Relaxed structures: Ge3Si3N8

In Ge3Si3N8, every Ge atom was replaced by Zr or Hf. Each began in the structure of Ge3Si3N8, and the atoms and the lattice relaxed within its symmetry.

Hf3Si3N8 (Pm), unstable to distortion according to a learned potential, relaxed in PBE (Quantum ESPRESSO):
{"group": "Pm", "cell": {"a": 7.943, "b": 3.181, "c": 8.334, "beta": 115.91}, "sites": [["Hf", "1a", 0.7414, 0, 0.1501], ["Hf", "1a", 0.8455, 0, 0.5786], ["Hf", "1b", 0.1753, 0.5, 0.4365], ["N", "1a", 0.001, 0, 0.3673], ["N", "1a", 0.3134, 0, 0.974], ["N", "1a", 0.6222, 0, 0.3212], ["N", "1a", 0.6643, 0, 0.6989], ["N", "1b", 0.0194, 0.5, 0.6899], ["N", "1b", 0.3024, 0.5, 0.2632], ["N", "1b", 0.3642, 0.5, 0.7024], ["N", "1b", 0.7084, 0.5, 0.9958], ["Si", "1a", 0.3814, 0, 0.2111], ["Si", "1b", 0.2571, 0.5, 0.845], ["Si", "1b", 0.6039, 0.5, 0.7661]]}

Hf3Si3N8 (Pm), held on the lattice of Ge3Si3N8, relaxed in PBE (Quantum ESPRESSO):
{"group": "Pm", "cell": {"a": 7.87, "b": 3.016, "c": 7.9, "beta": 119.73}, "sites": [["Hf", "1a", 0.1389, 0, 0.7063], ["Hf", "1a", 0.6013, 0, 0.8606], ["Hf", "1b", 0.4029, 0.5, 0.1475], ["N", "1a", 0.3387, 0, 0.618], ["N", "1a", 0.387, 0, 0.9784], ["N", "1a", 0.6823, 0, 0.6508], ["N", "1a", 0.9797, 0, 0.3652], ["N", "1b", 0.002, 0.5, 0.7444], ["N", "1b", 0.2309, 0.5, 0.2748], ["N", "1b", 0.6825, 0.5, 0.3593], ["N", "1b", 0.7455, 0.5, 0.0359], ["Si", "1a", 0.2113, 0, 0.3772], ["Si", "1b", 0.7523, 0.5, 0.6033], ["Si", "1b", 0.8448, 0.5, 0.2784]]}
